Relaxed structures: Bi2InSbTe6

In a sheet of Bi2InSbTe6, one Bi atom in 4 (site 2 of 2) was replaced by Ti or Pb. All runs used one cell of 20 atoms, in which the atoms and the in-plane lattice relaxed.

Ti substituting for Bi (site 2 of 2) in a sheet of Bi2InSbTe6, 1 in 4, spin-polarized, relaxed in PBEsol (VASP):
20
Lattice="-8.4451 0 0 4.2225 -7.3689 0 0 0 20.3855" pbc="T T F"
Te -4.223 -2.368 6.459
Te -1.902 -5.999 6.742
Te 1.902 -5.999 6.742
Te 0 -2.707 6.726
Sb -6.325 -1.212 8.17
Sb -2.12 -1.212 8.17
Bi -4.223 -4.881 8.313
Ti 0 -4.93 8.408
Te 0 -7.229 9.986
Te -1.878 -3.639 10.131
Te 1.878 -3.639 10.131
Te 0 -0.044 10.165
In -4.223 -2.541 12.105
Bi -2.105 -6.164 12.21
Bi 2.105 -6.164 12.21
In 0 -2.516 12.333
Te -6.272 -1.307 13.768
Te -2.173 -1.307 13.768
Te -4.223 -4.905 13.881
Te 0 -4.928 13.978

Pb substituting for Bi (site 2 of 2) in a sheet of Bi2InSbTe6, 1 in 4, spin-polarized, relaxed in PBEsol (VASP):
20
Lattice="-8.5398 0 0 4.2699 -7.423 0 0 0 20.3855" pbc="T T F"
Te -2.164 -6.218 6.519
Te 2.164 -6.218 6.519
Te -4.27 -2.401 6.507
Te 0 -2.375 6.518
Sb -6.411 -1.206 8.195
Sb -2.129 -1.206 8.195
Bi -4.27 -4.963 8.264
Pb 0 -4.94 8.274
Te -4.27 -0.097 10.21
Te 0 -0.07 10.188
Te -6.393 -3.567 10.316
Te -2.146 -3.567 10.316
Bi -2.138 -6.203 12.202
Bi 2.138 -6.203 12.202
In 0 -2.561 12.281
In -4.27 -2.514 12.266
Te -6.418 -1.313 13.794
Te -2.121 -1.313 13.794
Te -4.27 -4.922 13.909
Te 0 -4.95 13.929
